HgMnS2 (P3m1)

This crystal was built from CdMnS2 (P3m1; itself made from CdS by substitution) by replacing Cd by Hg.

We optimised the atoms and lattice with plane-wave PBE in GPAW, keeping the symmetry. For comparison we relaxed it with the machine-learned potential MACE-MPA-0.

Computing times, on virtual CPUs of a shared server
Method | k-points | One run
PBE (GPAW) | 10×10×3 | 3 min on 8 CPUs
MACE-MPA-0 | n/a | under 1 s on 1 CPU
One run is the wall time to compute the 8-atom cell from scratch, at fixed geometry with those k-points, plus any analysis of its bands, orbitals and charges, which differs between methods.

The density of states is a broadened average over interpolated bands, and can be 20% or more from the value at the Fermi level itself. The formation energy's elemental references include antiferromagnetic fcc Mn and the S8 molecule. The spins were started parallel, and another order may lie lower.

{"space_group": "P3m1 (No. 156)", "abc_angstrom": [4.127, 4.127, 13.335], "angles": [90, 90, 120], "sites": [["S", "1b", 0.3333, 0.6667, 0.4386], ["S", "1a", 0, 0, 0.2059], ["S", "1b", 0.3333, 0.6667, 0.9382], ["S", "1a", 0, 0, 0.6701], ["Mn", "1b", 0.3333, 0.6667, 0.2559], ["Mn", "1a", 0, 0, 0.4898], ["Hg", "1a", 0, 0, 0.0109], ["Hg", "1b", 0.3333, 0.6667, 0.7446]]}

At 0 K, MACE-MPA-0 finds no imaginary vibration in a supercell of 32 atoms.

Property | PBE | MACE-MPA-0
Formation energy (eV/atom) | −0.326 | −0.331
Spin moment per atom (μB) | 1.25 | n/a
Volume per atom (Å³) | 24.59 | 24.82
Bulk modulus (GPa) | n/a | 44
Density of states at E_F (states/eV per atom) | 0.04 | n/a

It has no band gap in PBE, and the states at the Fermi level are mainly Mn d and S p.